Tetragonal ZrPtNiSi2 from first principles

This crystal was modelled from ZrRuNiSi2 (I-4m2; itself made from Co2HfSi2 by substitution) by replacing Ru by Pt.

Method
VASP relaxed the cell in PBE, with PBE PAW potentials (Si, Ni, Zr_sv, Pt), a 450 eV cutoff, Gaussian smearing of 0.1 eV. A copy was also relaxed with the machine-learned potential MACE-MPA-0.

Computing times, on virtual CPUs of a shared server
Method | k-points | One run
PBE (VASP) | 10×10×10 | not given
r2SCAN (GPAW) | 10×10×10 | 12 min on 6 CPUs
MACE-MPA-0 | n/a | under 1 s on 1 CPU
One run is the wall time to compute the 5-atom cell from scratch, at fixed geometry with those k-points, plus any analysis of its bands, orbitals and charges, which differs between methods.

The properties listed below are for a state with no moment on Ni. The plasma energy is the unscreened one, from the bands' slopes on the Fermi surface, which was sampled on a fine grid of its own, and not on the k-mesh. It is not the plasmon's energy, which is shifted by transitions between bands. Among metals that have been measured, Drude fits to optical data mostly come within 10% of such values for simple and noble metals. They are up to about 40% lower for transition metals and their compounds, and lower still for strongly correlated ones. The mean over directions is a root mean square. Spin-orbit coupling can matter with Pt: in tests on metals with 5d elements, it lowered the plasma energy by 5% typically and 17% at most. The product ρλ of resistivity and mean free path follows from the Fermi surface alone, which was sampled on a fine grid of its own, and not on the k-mesh. It assumes one mean free path λ for all electrons, and gives neither ρ nor λ by itself. The smaller it is, the less resistivity a thin film's or wire's surfaces add. As a guide to real films it is rough: among metals that have been measured, fits to resistivity against thickness match it for some, and are larger for most, at times tenfold. The mean over directions is a harmonic one, and can be far from the value in any one direction: here the values in the basal plane and along c differ by a factor of up to 1.6. Spin-orbit coupling can matter with Pt: in tests on W and Pt, it raised ρλ by 10 to 25%.

Properties
Property | Method and value
Formation energy (eV/atom) | PBE gives −0.848, MACE-MPA-0 gives −0.871
Volume per atom (Å³) | PBE gives 15.07, MACE-MPA-0 gives 14.82
Drude plasma energy (mean over directions), in eV | PBE gives 4.75
Resistivity times mean free path, ρλ (mean over directions), in 10⁻¹⁶ Ω m² | PBE gives 10.5

It has no band gap in PBE, and the states at the Fermi level are mainly Ni d and Zr d.

Stability
At 0 K, MACE-MPA-0 finds no imaginary vibration in a supercell of 40 atoms.

Structure
The crystal is tetragonal (I-4m2). Its primitive cell in extended XYZ format, in Å:
5
Lattice="0 -3.8619 0 -3.8619 0 0 1.9309 -1.9309 -5.0528" pbc="T T T"
Si -1.931 -1.931 -1.146
Si 0 -3.862 -3.906
Ni 0 -1.931 -2.526
Zr 0 0 0
Pt -1.931 -3.862 -2.526